Crystal record: Cd4MnSe5 (R3m)

The starting structure is that of Cd4MnS5 (R3m), with S replaced by Se.

VASP relaxed the cell in PBEsol, with PBE PAW potentials (Mn_pv, Se, Cd), a 500 eV cutoff, Gaussian smearing of 0.1 eV. That geometry also served for r2SCAN (VASP). A copy was also relaxed with the machine-learned potential MACE-MPA-0.

Computing times, on virtual CPUs of a shared server
Method | k-points | One run
PBEsol (VASP) | 8×8×8 | 4.3 min on 16 CPUs
r2SCAN (VASP) | 8×8×8 | 18 min on 16 CPUs
MACE-MPA-0 | n/a | under 1 s on 1 CPU
One run is the wall time to compute the 10-atom cell from scratch, at fixed geometry with those k-points, plus any analysis of its bands, orbitals and charges, which differs between methods.

The density of states is a broadened average over interpolated bands, and can be 20% or more from the value at the Fermi level itself. The formation energy's elemental references include antiferromagnetic fcc Mn. The spins were started parallel, and another order may lie lower. A review of the runs doubts the density of states from PBEsol (VASP), as the average over energy may be far from the value at the Fermi level itself, and can even change the other way.

The crystal is trigonal (R3m). Its primitive cell in fractional coordinates:
a, b, c = 4.275, 4.275, 17.534 Å; α, β, γ = 90°, 97°, 120°
Mn 0.8017 0.4009 0.2026
Se 0.9027 0.9514 0.8541
Se 0.0999 0.55 0.6499
Se 0.2971 0.1486 0.4457
Se 0.4938 0.7469 0.2407
Se 0.706 0.353 0.059
Cd 0.0038 0.0019 0.0057
Cd 0.2011 0.6005 0.8016
Cd 0.3983 0.1992 0.5975
Cd 0.5954 0.7977 0.3931

Property | Method and value
Band gap (eV) | PBEsol gives 0.00, r2SCAN gives 0.59
Formation energy (eV/atom) | PBEsol gives −0.488, MACE-MPA-0 gives −0.593
Spin moment per atom (μB) | PBEsol gives 0.50, r2SCAN gives 0.50
Volume per atom (Å³) | PBEsol gives 27.48, MACE-MPA-0 gives 29.45
Bulk modulus (GPa) | MACE-MPA-0 gives 41
Density of states at E_F (states/eV per atom) | PBEsol gives 0.01

It has no band gap in PBEsol.

At 0 K, MACE-MPA-0 finds no imaginary vibration in a supercell of 40 atoms.